Monoclinic CdZn3SeTe2S from first principles

This crystal was derived from CdHg3SeTe3 (Amm2; itself made from HgTe by substitution) by replacing Hg by Zn, then replacing 33.3% of the Te by S in an ordered pattern.

Our DFT code relaxed the cell in HSE06, with our DFT code's soft PAW datasets, plane waves to 420 eV, Gaussian smearing of 0.02 eV. That geometry also served for G0W0@r2SCAN (VASP). A copy was also relaxed with r2SCAN (our DFT code).

Computing times, on virtual CPUs of a shared AMD EPYC server
Method | k-points | One run
HSE06 (our DFT code) | 6×4×4 | 87 s on 4 CPUs
r2SCAN (our DFT code) | 6×4×4 | 1.7 min on 1 CPU
rMGGAC (VASP) | 6×4×4 | not given
r2SCAN+SOC (our DFT code) | 6×4×4 | 2.2 min on 2 CPUs
DD-r2SCANH (VASP) | 3×2×2 | not given
G0W0@r2SCAN (VASP) | 4×2×2 | not given
evGW0@PBEsol (VASP) | 3×2×2 | not given
One run is the wall time to compute the 8-atom cell from scratch, at fixed geometry with those k-points, plus any analysis of its bands, orbitals and charges, which differs between methods. One run of DD-r2SCANH (VASP) leaves out the run for its permittivity.

The G0W0@r2SCAN gap is rough, as its basis and k-mesh aren't fully converged. Spin-orbit coupling is left out of the properties listed below, though the crystal holds Te. The formation energy's elemental references include the S8 molecule.

The crystal is monoclinic (Pm). Its primitive cell in POSCAR format:
CdZn3SeTe2S
1.0
0 -4.2145 0
-5.9636 0 4.2028
-5.9909 0 -4.2415
Se Cd S Te Zn
1 1 1 2 3
Direct
0 0.1321 0.1383
0.5 0.0193 0.9831
0.5 0.1285 0.6091
0 0.6257 0.6249
0.5 0.6142 0.1308
0 0.4863 0.0036
0.5 0.4736 0.5098
0 0.0203 0.5005

At 0 K, HSE06 finds no imaginary vibration at the zone centre. Its HSE06 energy of mixing from CdZn3SeTe3 and CdZn3SeS3 in the Amm2 structure is +25 meV/atom.

Band gap (eV): HSE06 gives 1.34, G0W0@r2SCAN gives 1.47, r2SCAN gives 0.90
Formation energy (eV/atom): HSE06 gives −0.702, r2SCAN gives −0.678
Volume per atom (Å³): HSE06 gives 26.59, r2SCAN gives 26.23
Harmonic-mean electron mass (m_e): r2SCAN gives 0.135

In HSE06 the gap is direct. The self-consistent evGW0@PBEsol in the program VASP gives a band gap of 1.29 eV. Local-orbital LDA in the program CP2K disagrees on the band gap, giving 0.34 eV. LDA in the program GPAW disagrees on the band gap, giving 0.39 eV.